Relaxed structures: Mo5Ge3

In Mo5Ge3, every Ge atom was replaced by Al or Si. Each began in the structure of Mo5Ge3, and the atoms and the lattice relaxed within its symmetry.

Mo5Si3 (I4/mcm), relaxed in PBE (Quantum ESPRESSO):
{"group": "I4/mcm", "cell": {"a": 9.675, "c": 4.919}, "sites": [["Mo", "4b", 0, 0.5, 0.25], ["Mo", "16k", 0.0765, 0.2243, 0.5], ["Si", "4a", 0, 0, 0.25], ["Si", "8h", 0.1673, 0.3327, 0]]}

Mo5Si3 (I4/mcm), held on the lattice of Mo5Ge3, relaxed in PBE (Quantum ESPRESSO):
{"group": "I4/mcm", "cell": {"a": 9.887, "c": 4.991}, "sites": [["Mo", "4b", 0, 0.5, 0.25], ["Mo", "16k", 0.0769, 0.2249, 0.5], ["Si", "4a", 0, 0, 0.25], ["Si", "8h", 0.1669, 0.3331, 0]]}
